Sc2Zr2O7 (Fd-3m)

The starting structure is that of La2Zr2O7 (Fd-3m), with La replaced by Sc.

Structure relaxed by PBEsol in a DFT program. Also run on that structure: the hybrid r2SCAN0. Relaxed separately: the machine-learned potential SevenNet-0 and r2SCAN+D3(BJ).

Computing times, on virtual CPUs of a shared Intel Xeon (Granite Rapids) server
Method | k-points | One run
PBEsol | 4×4×4 | 31 s on 1 CPU
r2SCAN+D3(BJ) | 4×4×4 | 22 s on 1 CPU
r2SCAN0 | 2×2×2 | 58 s on 2 CPUs
SevenNet-0 | n/a | under 1 s on 1 CPU
One run is the wall time to compute the 22-atom cell from scratch, at fixed geometry with those k-points, plus any analysis of its bands, orbitals and charges, which differs between methods.

A machine-learned potential finds that this structure, once disturbed, distorts and gains at least 136 meV per atom.

The crystal is cubic, Fd-3m (No. 227, origin choice 1), with a = 10.147 Å. Its sites are O 8b (0, 0, 1/2), 48f (0, 0, 0.2248); Sc 16d (0.1250, 0.1250, 0.6250); Zr 16c (0.1250, 0.1250, 0.1250). Zr has 6 O at 2.06 Å; Sc has 8 O at 2.20 to 2.35 Å.

Property | PBEsol | r2SCAN0 | SevenNet-0 | r2SCAN+D3(BJ)
Band gap (eV) | 1.72 | 4.25 | n/a | 2.29
Formation energy (eV/atom) | −3.323 | n/a | −3.219 | −3.582
Volume per atom (Å³) | 11.87 | n/a | 12.48 | 11.96
Bulk modulus (GPa) | 175 | n/a | 175 | 182
Harmonic-mean electron mass (m_e) | 0.656 | n/a | n/a | n/a
Shear modulus (GPa) | 82 | n/a | 69 | 88
Highest TO phonon at Γ (cm⁻¹) | 787 | n/a | 789 | 809

In PBEsol the gap is nearly direct; the valence edge is mainly O p; the conduction edge is mainly Zr d and O p.

At 0 K, PBEsol finds it unstable, with imaginary vibration at the zone centre (down to 141i cm⁻¹).